Relaxed structures: CoCu2

Films of CoCu2 with (111) faces were cut to different thicknesses. Each has the bulk's composition, and bare surfaces. The in-plane lattice was held at the bulk's, and all atoms relaxed.

The (111) surface of CoCu2 (Fm-3m), 6.4 Å film, spin-polarized, relaxed in PBE (VASP) (doubtful: the cells may differ in a second way, such as a distortion that only some of them made, so their differences needn't come from the stated change):
6
Lattice="3.9132 0 0 -1.9566 3.3889 0 0 0 17.7927" pbc="T T F"
Co 0 2.259 6.947
Cu 0 0 7.576
Cu 1.957 1.13 8.34
Cu 0 2.259 9.453
Cu 0 0 10.217
Co 1.957 1.13 10.846

The (111) surface of CoCu2 (Fm-3m), 9.6 Å film, spin-polarized, relaxed in PBE (VASP) (doubtful: the cells may differ in a second way, such as a distortion that only some of them made, so their differences needn't come from the stated change):
9
Lattice="3.9132 0 0 -1.9566 3.3889 0 0 0 20.9878" pbc="T T F"
Co 0 2.259 7.235
Cu 1.957 1.13 7.916
Cu 0 0 8.698
Cu 0 2.259 9.694
Co 1.957 1.13 10.494
Cu 0 0 11.294
Cu 0 2.259 12.29
Cu 1.957 1.13 13.072
Co 0 0 13.753

The (111) surface of CoCu2 (Fm-3m), 12.8 Å film, spin-polarized, relaxed in PBE (VASP) (doubtful: the cells may differ in a second way, such as a distortion that only some of them made, so their differences needn't come from the stated change):
12
Lattice="3.9132 0 0 -1.9566 3.3889 0 0 0 24.183" pbc="T T F"
Cu 1.957 1.13 7.459
Co 0 2.259 8.497
Cu 0 0 8.935
Co 1.957 1.13 9.856
Cu 0 2.259 10.883
Cu 0 0 11.663
Cu 1.957 1.13 12.52
Cu 0 2.259 13.3
Co 0 0 14.327
Cu 1.957 1.13 15.248
Co 0 2.259 15.686
Cu 0 0 16.724

The (111) surface of CoCu2 (Fm-3m), 16.0 Å film, spin-polarized, relaxed in PBE (VASP) (doubtful: the cells may differ in a second way, such as a distortion that only some of them made, so their differences needn't come from the stated change):
15
Lattice="3.9132 0 0 -1.9566 3.3889 0 0 0 27.3781" pbc="T T F"
Co 0 2.259 7.242
Cu 1.957 1.13 7.856
Cu 0 0 8.714
Cu 0 2.259 9.76
Co 1.957 1.13 10.382
Cu 0 0 11.319
Cu 1.957 1.13 12.821
Co 0 0 13.689
Cu 0 2.259 14.558
Cu 0 0 16.059
Co 0 2.259 16.996
Cu 1.957 1.13 17.618
Cu 0 0 18.665
Cu 0 2.259 19.522
Co 1.957 1.13 20.136
